Crystal record: MgBeHg8S4Se6 (C2)

MgBeHg8S4Se6 was derived from CdHg4S2Se3 (Imm2; itself made from CdHg4Se5 by substitution) by replacing Cd by Mg, then replacing 50% of the Mg by Be in an ordered pattern.

VASP relaxed the cell in r2SCAN, with PBE PAW potentials (Be, Mg, S, Se, Hg), a 450 eV cutoff, Gaussian smearing of 0.02 eV. That geometry also served for the hybrid HSE06 (VASP).

Computing times, on virtual CPUs of a shared Intel Xeon server
Method | k-points | One run
r2SCAN (VASP) | 4×4×4 | not given
r2SCAN (GPAW) | 4×4×4 | 30 min on 8 CPUs
MS-PBEl (VASP) | 4×4×4 | not given
r2SCAN50 (VASP) | 2×2×2 | not given
HSE06 (VASP) | 2×2×2 | not given
One run is the wall time to compute the 20-atom cell from scratch, at fixed geometry with those k-points, plus any analysis of its bands, orbitals and charges, which differs between methods.

Spin-orbit coupling is left out of the properties listed below, though the crystal holds Hg. The formation energy's elemental references include the S8 molecule.

The crystal is monoclinic, C2 (No. 5), with a = 5.958 Å, b = 29.758 Å, c = 5.957 Å, β = 90.0°. Its sites are S 4c (0.251, 0.7469, 0.240), 4c (0.245, 0.1477, 0.256); Se 4c (0.257, 0.3513, 0.259), 4c (0.272, 0.9611, 0.227), 4c (0.228, 0.5430, 0.227); Be 2a (0, 0.5021, 0); Mg 2b (0, 0.0020, 1/2); Hg 2b (0, 0.5974, 1/2), 2a (0, 0.0982, 0), 2a (0, 0.6940, 0), 2b (0, 0.2005, 1/2), 2b (0, 0.7924, 1/2), 2a (0, 0.3009, 0), 2a (0, 0.9058, 0), 2b (0, 0.4065, 1/2).

Band gap (eV): r2SCAN gives 0.08, HSE06 gives 0.60
Formation energy (eV/atom): r2SCAN gives −0.396
Volume per atom (Å³): r2SCAN gives 26.40

The r2SCAN gap is so narrow that the bands may be crossed or inverted. In GPAW, r2SCAN gives a band gap of 0.17 eV and a formation energy of −0.438 eV/atom. r2SCAN50 typically makes a semiconductor's gap 2.2 eV too wide. The hybrid r2SCAN50 in the program VASP disagrees on the band gap, giving 2.73 eV.

At 0 K, the machine-learned potential SevenNet-0 finds no imaginary vibration in a supercell of 80 atoms. Its r2SCAN energy of mixing from MgHg4S2Se3 and BeHg4S2Se3 in the Imm2 structure is −9 meV/atom.